Relaxed structures: Co2AlPb2

Biaxial strain was applied to Co2AlPb2 in the (0001) plane. Positive strain is tensile. Indices refer to the conventional cell of the ordered crystal (P-3m1). The atoms and the rest of the lattice relaxed, so that the only stress is the imposed one.

Co2AlPb2 (P-3m1), relaxed in LDA (GPAW) (doubtful):
{"group": "P-3m1", "cell": {"a": 3.992, "c": 6.564}, "sites": [["Al", "1a", 0, 0, 0], ["Co", "2d", "1/3", "2/3", 0.9021], ["Pb", "2d", "1/3", "2/3", 0.3127]]}

Co2AlPb2 (P-3m1), -1% biaxial strain in the (0001) plane, relaxed in LDA (GPAW):
{"group": "P-3m1", "cell": {"a": 3.952, "c": 6.659}, "sites": [["Al", "1a", 0, 0, 0], ["Co", "2d", "1/3", "2/3", 0.9016], ["Pb", "2d", "1/3", "2/3", 0.3113]]}

Co2AlPb2 (P-3m1), +1% biaxial strain in the (0001) plane, relaxed in LDA (GPAW) (doubtful):
{"group": "P-3m1", "cell": {"a": 4.032, "c": 6.465}, "sites": [["Al", "1a", 0, 0, 0], ["Co", "2d", "1/3", "2/3", 0.9018], ["Pb", "2d", "1/3", "2/3", 0.3144]]}

Co2AlPb2 (P-3m1), +2% biaxial strain in the (0001) plane, relaxed in LDA (GPAW) (doubtful):
{"group": "P-3m1", "cell": {"a": 4.072, "c": 6.356}, "sites": [["Al", "1a", 0, 0, 0], ["Co", "2d", "1/3", "2/3", 0.9003], ["Pb", "2d", "1/3", "2/3", 0.3163]]}

Co2AlPb2 (P-3m1), +2% biaxial strain in the (0001) plane, other dimensions held, relaxed in LDA (GPAW):
{"group": "P-3m1", "cell": {"a": 4.072, "c": 6.57}, "sites": [["Al", "1a", 0, 0, 0], ["Co", "2d", "1/3", "2/3", 0.9064], ["Pb", "2d", "1/3", "2/3", 0.3107]]}
